Relaxed structures: CuCrS2

One point defect at a time was put into CuCrS2: S vacancy (4-fold site); Cu-on-S antisite (4-fold site); Cr-on-Cu antisite. The perfect cell has 28 atoms. Its lattice was held, and the atoms relaxed.

A neutral S vacancy (4-fold site) in CuCrS2 (R3m), 28-atom cell, spin-polarized, relaxed in PBEsol (VASP):
{"group": "R3", "cell": {"a": 9.161, "c": 18.124}, "sites": [["Cr", "3a", 0, 0, 0.9995], ["Cr", "9b", 0.0486, 0.8105, 0.6663], ["Cr", "9b", 0.1447, 0.4296, 0.0003], ["Cu", "3a", 0, 0, 0.1534], ["Cu", "9b", 0.0471, 0.8053, 0.8113], ["Cu", "9b", 0.1455, 0.4274, 0.1455], ["S", "3a", 0, 0, 0.7461], ["S", "9b", 0.0479, 0.8128, 0.4092], ["S", "9b", 0.0482, 0.8079, 0.9319], ["S", "9b", 0.1427, 0.4262, 0.2659], ["S", "9b", 0.1439, 0.4331, 0.746]]}

A neutral Cu-on-S antisite (4-fold site) in CuCrS2 (R3m), 28-atom cell, spin-polarized, relaxed in PBEsol (VASP):
{"group": "R3", "cell": {"a": 9.161, "c": 18.124}, "sites": [["Cr", "3a", 0, 0, 0.9953], ["Cr", "9b", 0.0471, 0.8088, 0.6669], ["Cr", "9b", 0.1413, 0.4263, 0.0036], ["Cu", "3a", 0, 0, 0.1358], ["Cu", "3a", 0, 0, 0.2626], ["Cu", "9b", 0.0466, 0.8079, 0.8119], ["Cu", "9b", 0.1419, 0.4284, 0.147], ["S", "3a", 0, 0, 0.7457], ["S", "9b", 0.0464, 0.81, 0.412], ["S", "9b", 0.0507, 0.807, 0.9322], ["S", "9b", 0.1416, 0.4257, 0.2671], ["S", "9b", 0.1417, 0.4282, 0.7443]]}
